Relaxed structures: In4GaP4Sb

In In4GaP4Sb, every Sb atom was replaced by As or Bi. Each began in the structure of In4GaP4Sb, and the atoms and the lattice relaxed within its symmetry.

In4GaP4Sb (R3m), relaxed in PBEsol (VASP):
{"group": "R3m", "cell": {"a": 4.178, "c": 51.612}, "sites": [["Ga", "3a", 0, 0, 0.4003], ["In", "3a", 0, 0, 0.0048], ["In", "3a", 0, 0, 0.1944], ["In", "3a", 0, 0, 0.6062], ["In", "3a", 0, 0, 0.7954], ["P", "3a", 0, 0, 0.0542], ["P", "3a", 0, 0, 0.446], ["P", "3a", 0, 0, 0.655], ["P", "3a", 0, 0, 0.8448], ["Sb", "3a", 0, 0, 0.2487]]}

In4GaP4Sb (R3m), relaxed in SOGGA11 (VASP):
{"group": "R3m", "cell": {"a": 4.212, "c": 52.248}, "sites": [["Ga", "3a", 0, 0, 0.5997], ["In", "3a", 0, 0, 0.2053], ["In", "3a", 0, 0, 0.3931], ["In", "3a", 0, 0, 0.8063], ["In", "3a", 0, 0, 0.9943], ["P", "3a", 0, 0, 0.1559], ["P", "3a", 0, 0, 0.3443], ["P", "3a", 0, 0, 0.5544], ["P", "3a", 0, 0, 0.9448], ["Sb", "3a", 0, 0, 0.7518]]}

In4GaP4As (R3m), relaxed in PBEsol (VASP):
{"group": "R3m", "cell": {"a": 4.124, "c": 50.665}, "sites": [["As", "3a", 0, 0, 0.2495], ["Ga", "3a", 0, 0, 0.4002], ["In", "3a", 0, 0, 0.003], ["In", "3a", 0, 0, 0.1978], ["In", "3a", 0, 0, 0.6024], ["In", "3a", 0, 0, 0.7971], ["P", "3a", 0, 0, 0.0534], ["P", "3a", 0, 0, 0.4467], ["P", "3a", 0, 0, 0.6525], ["P", "3a", 0, 0, 0.8473]]}

In4GaP4As (R3m), relaxed in SOGGA11 (VASP):
{"group": "R3m", "cell": {"a": 4.161, "c": 51.25}, "sites": [["As", "3a", 0, 0, 0.7508], ["Ga", "3a", 0, 0, 0.5998], ["In", "3a", 0, 0, 0.2032], ["In", "3a", 0, 0, 0.3974], ["In", "3a", 0, 0, 0.8024], ["In", "3a", 0, 0, 0.9964], ["P", "3a", 0, 0, 0.1531], ["P", "3a", 0, 0, 0.3473], ["P", "3a", 0, 0, 0.5537], ["P", "3a", 0, 0, 0.9459]]}

In4GaP4Bi (R3m), relaxed in PBEsol (VASP):
{"group": "R3m", "cell": {"a": 4.177, "c": 52.593}, "sites": [["Bi", "3a", 0, 0, 0.7521], ["Ga", "3a", 0, 0, 0.5996], ["In", "3a", 0, 0, 0.2055], ["In", "3a", 0, 0, 0.3913], ["In", "3a", 0, 0, 0.8077], ["In", "3a", 0, 0, 0.9938], ["P", "3a", 0, 0, 0.1567], ["P", "3a", 0, 0, 0.3435], ["P", "3a", 0, 0, 0.5546], ["P", "3a", 0, 0, 0.9453]]}

In4GaP4Bi (R3m), relaxed in SOGGA11 (VASP):
{"group": "R3m", "cell": {"a": 4.206, "c": 53.066}, "sites": [["Bi", "3a", 0, 0, 0.7528], ["Ga", "3a", 0, 0, 0.5996], ["In", "3a", 0, 0, 0.2062], ["In", "3a", 0, 0, 0.3909], ["In", "3a", 0, 0, 0.8083], ["In", "3a", 0, 0, 0.9928], ["P", "3a", 0, 0, 0.1573], ["P", "3a", 0, 0, 0.343], ["P", "3a", 0, 0, 0.5549], ["P", "3a", 0, 0, 0.9442]]}

In4GaP4As (R3m), held on the lattice of In4GaP4Sb, relaxed in r2SCAN (VASP):
{"group": "R3m", "cell": {"a": 4.199, "c": 51.792}, "sites": [["As", "3a", 0, 0, 0.7504], ["Ga", "3a", 0, 0, 0.5995], ["In", "3a", 0, 0, 0.2028], ["In", "3a", 0, 0, 0.3977], ["In", "3a", 0, 0, 0.8021], ["In", "3a", 0, 0, 0.9971], ["P", "3a", 0, 0, 0.1527], ["P", "3a", 0, 0, 0.3477], ["P", "3a", 0, 0, 0.5532], ["P", "3a", 0, 0, 0.9468]]}

In4GaP4As (R3m), held on the lattice of In4GaP4Sb, relaxed in PBEsol (VASP):
{"group": "R3m", "cell": {"a": 4.18, "c": 51.586}, "sites": [["As", "3a", 0, 0, 0.2495], ["Ga", "3a", 0, 0, 0.4004], ["In", "3a", 0, 0, 0.003], ["In", "3a", 0, 0, 0.1978], ["In", "3a", 0, 0, 0.6024], ["In", "3a", 0, 0, 0.7972], ["P", "3a", 0, 0, 0.0532], ["P", "3a", 0, 0, 0.4468], ["P", "3a", 0, 0, 0.6524], ["P", "3a", 0, 0, 0.8473]]}

In4GaP4As (R3m), held on the lattice of In4GaP4Sb, relaxed in SOGGA11 (VASP):
{"group": "R3m", "cell": {"a": 4.215, "c": 52.216}, "sites": [["As", "3a", 0, 0, 0.7507], ["Ga", "3a", 0, 0, 0.5996], ["In", "3a", 0, 0, 0.2031], ["In", "3a", 0, 0, 0.3974], ["In", "3a", 0, 0, 0.8023], ["In", "3a", 0, 0, 0.9965], ["P", "3a", 0, 0, 0.1531], ["P", "3a", 0, 0, 0.3475], ["P", "3a", 0, 0, 0.5537], ["P", "3a", 0, 0, 0.9461]]}
